Crystal record: Sc2Rh3Ge (R-3m)

This crystal was built from Y2Rh3Ge (R-3m) by replacing Y by Sc.

r2SCAN: meta-GGA DFT (our DFT code), gave the structure
PBEsol: plane-wave DFT (our DFT code), relaxed for itself

Computing times, on virtual CPUs of a shared AMD EPYC server
Method | k-points | One run
r2SCAN (our DFT code) | 9×9×9 | 51 s on 1 CPU
PBEsol (our DFT code) | 9×9×9 | 30 s on 1 CPU
OFR2 (VASP) | 9×9×9 | not given
r2SCAN+SOC (our DFT code) | 9×9×9 | 84 s on 1 CPU
HSE06 (our DFT code) | 7×7×7 | 39 s on 4 CPUs
One run is the wall time to compute the 6-atom cell from scratch, at fixed geometry with those k-points, plus any analysis of its bands, orbitals and charges, which differs between methods.

The plasma energy is the unscreened one, from the bands' slopes on the Fermi surface, which was sampled on a fine grid of its own, and not on the k-mesh. It is not the plasmon's energy, which is shifted by transitions between bands. Among metals that have been measured, Drude fits to optical data mostly come within 10% of such values for simple and noble metals. They are up to about 40% lower for transition metals and their compounds, and lower still for strongly correlated ones. The mean over directions is a root mean square, and can be far from the value in any one direction: here the values in the basal plane and along c differ by a factor of up to 1.9. The resistivity is only the part that phonons cause in a perfect, ordered crystal, by the Boltzmann equation with harmonic phonons and no thermal expansion. In tests, half of 74 compounds measured 1.1 to 2 times r2SCAN's value, or 1.2 to 2.1 times PBEsol's, in part from their defects. A quarter measured more, carbides often several times as much, and a few about a third less than was computed. With a mean free path under about 3 nm a real metal's resistivity begins to saturate. That is left out, and may be why PBEsol puts titanium's and vanadium's about 25% high. Vanadium's is 60% high in r2SCAN, which makes its coupling too strong. The mean over directions is the inverse of the mean conductivity, and is near a polycrystal's value.

The crystal is trigonal (R-3m). Its primitive cell in POSCAR format:
Sc2Rh3Ge
1.0
2.7077 1.5633 3.8203
-2.7077 1.5633 3.8203
0 -3.1266 3.8203
Ge Sc Rh
1 2 3
Direct
0 0 0
0.3703 0.3703 0.3703
0.6297 0.6297 0.6297
0 0 0.5
0.5 0 0
0 0.5 0

At 0 K, r2SCAN finds no imaginary vibration in a supercell of 162 atoms.

Property | r2SCAN | PBEsol
Formation energy (eV/atom) | −0.926 | −0.888
Volume per atom (Å³) | 16.17 | 15.88
Resistivity from phonons at 300 K (mean over directions), in μΩ cm | 47.1 | 41.0
Drude plasma energy (mean over directions), in eV | 4.32 | 4.34

It has no band gap in r2SCAN, and the states at the Fermi level are mainly Rh d and Sc d. It has none in HSE06 either.